Relaxed structures: MnFe2Ni9

A uniaxial stress strained MnFe2Ni9 along [1-100]. Positive strain is tensile. Indices refer to the conventional cell of the ordered crystal (P-3m1). On the cubic axes of the simpler crystal in which Mn and Fe aren't told apart, [1-100] is of the type <211>. The atoms and the rest of the lattice relaxed, so that the only stress is the imposed one.

MnFe2Ni9 (P-3m1), spin-polarized, relaxed in PBEsol (VASP):
{"group": "P-3m1", "cell": {"a": 4.943, "c": 6.056}, "sites": [["Fe", "2d", "1/3", "2/3", 0.6684], ["Mn", "1a", 0, 0, 0], ["Ni", "3e", 0, 0.5, 0], ["Ni", "6i", 0.1676, 0.3351, 0.3353]]}

MnFe2Ni9 (P-3m1), spin-polarized, relaxed in revTPSS (VASP):
{"group": "P-3m1", "cell": {"a": 4.946, "c": 6.061}, "sites": [["Fe", "2d", "1/3", "2/3", 0.6686], ["Mn", "1a", 0, 0, 0], ["Ni", "3e", 0, 0.5, 0], ["Ni", "6i", 0.1676, 0.3352, 0.3355]]}

MnFe2Ni9 (P-3m1), -0.75% uniaxial strain along [1-100], spin-polarized, relaxed in PBEsol (VASP):
{"group": "C2/m", "cell": {"a": 8.497, "b": 4.957, "c": 6.064, "beta": 90.24}, "sites": [["Fe", "4i", 0.1668, 0.5, 0.6684], ["Mn", "2a", 0, 0, 0], ["Ni", "2b", 0, 0.5, 0], ["Ni", "4e", 0.25, 0.25, 0], ["Ni", "4i", 0.1674, 0, 0.6647], ["Ni", "8j", 0.0838, 0.2514, 0.3353]]}

MnFe2Ni9 (P-3m1), +0.75% uniaxial strain along [1-100], spin-polarized, relaxed in PBEsol (VASP):
{"group": "C2/m", "cell": {"a": 8.625, "b": 4.93, "c": 6.048, "beta": 90.23}, "sites": [["Fe", "4i", 0.1666, 0.5, 0.3316], ["Mn", "2a", 0, 0, 0], ["Ni", "2b", 0, 0.5, 0], ["Ni", "4e", 0.25, 0.25, 0], ["Ni", "4i", 0.1677, 0, 0.3354], ["Ni", "8j", 0.0838, 0.2513, 0.6647]]}

MnFe2Ni9 (P-3m1), +1.5% uniaxial strain along [1-100], spin-polarized, relaxed in PBEsol (VASP):
{"group": "C2/m", "cell": {"a": 8.69, "b": 4.917, "c": 6.039, "beta": 90.46}, "sites": [["Fe", "4i", 0.1665, 0.5, 0.3316], ["Mn", "2a", 0, 0, 0], ["Ni", "2b", 0, 0.5, 0], ["Ni", "4e", 0.25, 0.25, 0], ["Ni", "4i", 0.1678, 0, 0.3354], ["Ni", "8j", 0.0838, 0.2512, 0.6646]]}

MnFe2Ni9 (P-3m1), +1.5% uniaxial strain along [1-100], spin-polarized, relaxed in revTPSS (VASP):
{"group": "C2/m", "cell": {"a": 8.695, "b": 4.919, "c": 6.045, "beta": 90.5}, "sites": [["Fe", "4i", 0.1665, 0.5, 0.3313], ["Mn", "2a", 0, 0, 0], ["Ni", "2b", 0, 0.5, 0], ["Ni", "4e", 0.25, 0.25, 0], ["Ni", "4i", 0.1679, 0, 0.3356], ["Ni", "8j", 0.0839, 0.2513, 0.6645]]}

MnFe2Ni9 (P-3m1), +1.5% uniaxial strain along [1-100], other dimensions held, spin-polarized, relaxed in PBEsol (VASP):
{"group": "C2/m", "cell": {"a": 8.69, "b": 4.943, "c": 6.056, "beta": 90.0}, "sites": [["Fe", "4i", 0.1666, 0.5, 0.3316], ["Mn", "2a", 0, 0, 0], ["Ni", "2b", 0, 0.5, 0], ["Ni", "4e", 0.25, 0.25, 0], ["Ni", "4i", 0.1678, 0, 0.3354], ["Ni", "8j", 0.0838, 0.2513, 0.6645]]}
